Relaxed structures: Cs4GaVAs4

Biaxial strain was applied to Cs4GaVAs4 in the (010) plane. Positive strain is tensile. Indices refer to the conventional cell of the ordered crystal (I222). The atoms and the rest of the lattice relaxed, so that the only stress is the imposed one.

Cs4GaVAs4 (I222), -1.2% biaxial strain in the (010) plane, spin-polarized, relaxed in PBEsol (VASP):
{"group": "I222", "cell": {"a": 6.143, "b": 7.854, "c": 14.245}, "sites": [["As", "8k", 0.2355, 0.3306, 0.9062], ["Cs", "8k", 0.2407, 0.3429, 0.649], ["Ga", "2c", 0, 0, 0.5], ["V", "2d", 0, 0.5, 0]]}

Cs4GaVAs4 (I222), -2.4% biaxial strain in the (010) plane, spin-polarized, relaxed in PBEsol (VASP):
{"group": "I222", "cell": {"a": 6.068, "b": 7.97, "c": 14.072}, "sites": [["As", "8k", 0.2355, 0.3315, 0.9052], ["Cs", "8k", 0.2412, 0.346, 0.648], ["Ga", "2c", 0, 0, 0.5], ["V", "2d", 0, 0.5, 0]]}

Cs4GaVAs4 (I222), -3.6% biaxial strain in the (010) plane, spin-polarized, relaxed in PBEsol (VASP):
{"group": "I222", "cell": {"a": 5.994, "b": 8.101, "c": 13.899}, "sites": [["As", "8k", 0.2354, 0.3327, 0.9042], ["Cs", "8k", 0.2416, 0.3492, 0.6467], ["Ga", "2c", 0, 0, 0.5], ["V", "2d", 0, 0.5, 0]]}

Cs4GaVAs4 (I222), -3.6% biaxial strain in the (010) plane, other dimensions held, spin-polarized, relaxed in PBEsol (VASP):
{"group": "I222", "cell": {"a": 5.994, "b": 7.755, "c": 13.899}, "sites": [["As", "8k", 0.2358, 0.3271, 0.9042], ["Cs", "8k", 0.2421, 0.3511, 0.6493], ["Ga", "2c", 0, 0, 0.5], ["V", "2d", 0, 0.5, 0]]}
